Relaxed structures: TaNbCr4

In TaNbCr4, one Ta atom in 4 was replaced by Mn or Zr. All runs used one cell of 24 atoms, in which the atoms and the lattice relaxed.

TaNbCr4 (F-43m), relaxed in PBEsol (Quantum ESPRESSO):
{"group": "F-43m", "cell": {"a": 6.861}, "sites": [["Cr", "16e", 0.125, 0.125, 0.625], ["Nb", "4c", 0.25, 0.25, 0.25], ["Ta", "4a", 0, 0, 0]]}

TaNbCr4 (F-43m), relaxed in optB88-vdW (VASP):
{"group": "F-43m", "cell": {"a": 6.916}, "sites": [["Cr", "16e", 0.125, 0.125, 0.625], ["Nb", "4c", 0.25, 0.25, 0.25], ["Ta", "4a", 0, 0, 0]]}

Mn substituting for Ta in TaNbCr4 (F-43m), 1 in 4, spin-polarized, relaxed in PBEsol (Quantum ESPRESSO):
{"group": "P-43m", "cell": {"a": 6.829}, "sites": [["Cr", "4e", 0.3742, 0.3742, 0.6258], ["Cr", "12i", 0.1232, 0.1232, 0.6273], ["Mn", "1a", 0, 0, 0], ["Nb", "4e", 0.2464, 0.2464, 0.2464], ["Ta", "3c", 0, 0.5, 0.5]]}

Mn substituting for Ta in TaNbCr4 (F-43m), 1 in 4, spin-polarized, relaxed in optB88-vdW (VASP):
{"group": "P-43m", "cell": {"a": 6.885}, "sites": [["Cr", "4e", 0.3741, 0.3741, 0.6259], ["Cr", "12i", 0.1231, 0.1231, 0.6275], ["Mn", "1a", 0, 0, 0], ["Nb", "4e", 0.2462, 0.2462, 0.2462], ["Ta", "3c", 0, 0.5, 0.5]]}

Zr substituting for Ta in TaNbCr4 (F-43m), 1 in 4, relaxed in PBEsol (Quantum ESPRESSO):
{"group": "P-43m", "cell": {"a": 6.884}, "sites": [["Cr", "4e", 0.3757, 0.3757, 0.6243], ["Cr", "12i", 0.1264, 0.1264, 0.6227], ["Nb", "4e", 0.2512, 0.2512, 0.2512], ["Ta", "3c", 0, 0.5, 0.5], ["Zr", "1a", 0, 0, 0]]}

Zr substituting for Ta in TaNbCr4 (F-43m), 1 in 4, relaxed in optB88-vdW (VASP):
{"group": "P-43m", "cell": {"a": 6.94}, "sites": [["Cr", "4e", 0.3758, 0.3758, 0.6242], ["Cr", "12i", 0.1264, 0.1264, 0.6226], ["Nb", "4e", 0.2512, 0.2512, 0.2512], ["Ta", "3c", 0, 0.5, 0.5], ["Zr", "1a", 0, 0, 0]]}
